Ba3Mg3Pd3Zn2Cd (Cm)

Ba3Mg3Pd3Zn2Cd was built from BaMgPdZn (R3m) by replacing 33.3% of the Zn by Cd in an ordered pattern.

We optimised the atoms and lattice with plane-wave r2SCAN, keeping the symmetry. For comparison we relaxed it with the hybrid HSE06, PBEsol and the machine-learned potential MACE-MPA-0.

Computing times, on virtual CPUs of a shared AMD EPYC server
Method | k-points | One run
r2SCAN | 6×6×6 | 3.4 min on 2 CPUs
PBEsol | 6×6×6 | 3.8 min on 1 CPU
r2SCAN+SOC | 6×6×6 | 2.8 min on 8 CPUs
HSE12s | 6×6×6 | 97 s on 16 CPUs
HSE06 | 6×6×6 | 98 s on 16 CPUs
MACE-MPA-0 | n/a | under 1 s on 1 CPU
One run is the wall time to compute the 12-atom cell from scratch, at fixed geometry with those k-points, plus any analysis of its bands, orbitals and charges, which differs between methods.

HSE06 tends to make a metal's bands too wide and its moments too large, so a GGA is often nearer to measurement. The density of states is a broadened average over interpolated bands, and can be 20% or more from the value at the Fermi level itself.

The crystal is monoclinic (Cm). Its primitive cell in extended XYZ format, in Å:
12
Lattice="-2.3389 1.3503 5.6951 4.6947 -2.7105 5.7045 0.0019 8.125 -0.0047" pbc="T T T"
Mg 2.357 -1.346 3.003
Mg 0.001 2.694 2.999
Mg 2.346 4.063 8.793
Cd -0.003 5.419 2.266
Zn 2.353 6.755 8.163
Zn 0.017 2.711 8.163
Pd 0.004 0.054 3.185
Pd 2.306 1.321 8.885
Pd 2.392 4.036 3.167
Ba -0.002 0.068 0.013
Ba 2.291 1.319 5.712
Ba 0.074 5.375 5.703

Formation energy (eV/atom): r2SCAN gives −0.442, HSE06 gives −0.497, PBEsol gives −0.402, MACE-MPA-0 gives −0.431
Volume per atom (Å³): r2SCAN gives 27.14, HSE06 gives 27.63, PBEsol gives 26.08, MACE-MPA-0 gives 27.90
Bulk modulus (GPa): PBEsol gives 39, MACE-MPA-0 gives 31
Density of states within 0.4 eV of E_F (states/eV per atom): r2SCAN gives 0.53, HSE06 gives 0.47, PBEsol gives 0.55
Shear modulus (GPa): PBEsol gives 16, MACE-MPA-0 gives 15
Debye temperature from elasticity (K): PBEsol gives 194, MACE-MPA-0 gives 184

It has no band gap in r2SCAN. It has none in HSE12s or HSE06 either.

At 0 K, r2SCAN finds no imaginary vibration at the zone centre.